Relaxed structures: BaSrHgAs2

A uniaxial stress strained BaSrHgAs2 along [1-100]. Positive strain is tensile. Indices refer to the conventional cell of the ordered crystal (P3m1). The atoms and the rest of the lattice relaxed, so that the only stress is the imposed one.

BaSrHgAs2 (P3m1), relaxed in PBEsol (Quantum ESPRESSO):
{"group": "P3m1", "cell": {"a": 4.605, "c": 8.108}, "sites": [["As", "1a", 0, 0, 0.5355], ["As", "1c", "2/3", "1/3", 0.0223], ["Ba", "1b", "1/3", "2/3", 0.2862], ["Hg", "1a", 0, 0, 0.9375], ["Sr", "1b", "1/3", "2/3", 0.7184]]}

BaSrHgAs2 (P3m1), +1.5% uniaxial strain along [1-100], relaxed in PBEsol (Quantum ESPRESSO):
{"group": "Cm", "cell": {"a": 8.094, "b": 4.578, "c": 8.06, "beta": 90.33}, "sites": [["As", "2a", 0.3323, 0, 0.0229], ["As", "2a", 0.4985, 0.5, 0.5371], ["Ba", "2a", 0.1654, 0.5, 0.2851], ["Hg", "2a", 0.0003, 0, 0.9356], ["Sr", "2a", 0.1701, 0.5, 0.7193]]}

BaSrHgAs2 (P3m1), +3% uniaxial strain along [1-100], relaxed in PBEsol (Quantum ESPRESSO):
{"group": "Cm", "cell": {"a": 8.214, "b": 4.553, "c": 8.017, "beta": 90.6}, "sites": [["As", "2a", 0.3315, 0, 0.0239], ["As", "2a", 0.4975, 0.5, 0.5388], ["Ba", "2a", 0.164, 0.5, 0.284], ["Hg", "2a", 0.0004, 0, 0.9333], ["Sr", "2a", 0.1732, 0.5, 0.72]]}

BaSrHgAs2 (P3m1), +4.5% uniaxial strain along [1-100], relaxed in PBEsol (Quantum ESPRESSO):
{"group": "Cm", "cell": {"a": 8.334, "b": 4.53, "c": 7.975, "beta": 90.81}, "sites": [["As", "2a", 0.3305, 0, 0.0246], ["As", "2a", 0.497, 0.5, 0.5407], ["Ba", "2a", 0.1622, 0.5, 0.2827], ["Hg", "2a", 0.0003, 0, 0.9311], ["Sr", "2a", 0.1767, 0.5, 0.7209]]}

BaSrHgAs2 (P3m1), +4.5% uniaxial strain along [1-100], other dimensions held, relaxed in PBEsol (Quantum ESPRESSO):
{"group": "Cm", "cell": {"a": 8.334, "b": 4.604, "c": 8.108, "beta": 90.0}, "sites": [["As", "2a", 0, 0, 0.4587], ["As", "2a", 0.3306, 0, 0.9768], ["Ba", "2a", 0.1616, 0.5, 0.7162], ["Hg", "2a", 0.4994, 0.5, 0.0688], ["Sr", "2a", 0.175, 0.5, 0.2795]]}
